Relaxed structures: CuO

In CuO, one O atom in 16 was replaced by N or Cl. All runs used one cell of 32 atoms, in which the atoms and the lattice relaxed.

N substituting for O in CuO (P42/mmc), 1 in 16, relaxed in PBEsol (VASP):
{"group": "I-42m", "cell": {"a": 8.188, "c": 10.186}, "sites": [["Cu", "8i", 0.1235, 0.1235, 0.3788], ["Cu", "8i", 0.1252, 0.1252, 0.8746], ["Cu", "16j", 0.1247, 0.3746, 0.1255], ["N", "2b", 0, 0, 0.5], ["O", "2a", 0, 0, 0], ["O", "4c", 0, 0.5, 0], ["O", "4d", 0, 0.5, 0.25], ["O", "4e", 0, 0, 0.252], ["O", "8i", 0.2488, 0.2488, 0.2509], ["O", "8i", 0.2497, 0.2497, 0.0006]]}

Cl substituting for O in CuO (P42/mmc), 1 in 16, relaxed in PBEsol (VASP):
{"group": "I-42m", "cell": {"a": 8.286, "c": 10.349}, "sites": [["Cl", "2b", 0, 0, 0.5], ["Cu", "8i", 0.1233, 0.1233, 0.8767], ["Cu", "8i", 0.1367, 0.1367, 0.3531], ["Cu", "16j", 0.121, 0.3727, 0.6215], ["O", "2a", 0, 0, 0], ["O", "4c", 0, 0.5, 0], ["O", "4d", 0, 0.5, 0.25], ["O", "4e", 0, 0, 0.2411], ["O", "8i", 0.2349, 0.2349, 0.7396], ["O", "8i", 0.2475, 0.2475, 0.9952]]}
